Relaxed structures: YCrO3

Biaxial strain was applied to YCrO3 in the (0001) plane. Positive strain is tensile. The atoms and the rest of the lattice relaxed, so that the only stress is the imposed one.

YCrO3 (R-3c), -0.5% biaxial strain in the (0001) plane, spin-polarized, relaxed in PBE (VASP):
{"group": "R-3c", "cell": {"a": 5.443, "c": 12.886}, "sites": [["Cr", "6b", 0, 0, 0], ["O", "18e", 0, 0.407, 0.25], ["Y", "6a", 0, 0, 0.25]]}

YCrO3 (R-3c), -1% biaxial strain in the (0001) plane, spin-polarized, relaxed in PBE (VASP):
{"group": "R-3c", "cell": {"a": 5.416, "c": 12.948}, "sites": [["Cr", "6b", 0, 0, 0], ["O", "18e", 0, 0.4079, 0.25], ["Y", "6a", 0, 0, 0.25]]}

YCrO3 (R-3c), -1.5% biaxial strain in the (0001) plane, spin-polarized, relaxed in PBE (VASP):
{"group": "R-3c", "cell": {"a": 5.388, "c": 13.012}, "sites": [["Cr", "6b", 0, 0, 0], ["O", "18e", 0, 0.4089, 0.25], ["Y", "6a", 0, 0, 0.25]]}

YCrO3 (R-3c), -1.5% biaxial strain in the (0001) plane, other dimensions held, spin-polarized, relaxed in PBE (VASP):
{"group": "R-3c", "cell": {"a": 5.388, "c": 12.826}, "sites": [["Cr", "6b", 0, 0, 0], ["O", "18e", 0, 0.4086, 0.25], ["Y", "6a", 0, 0, 0.25]]}
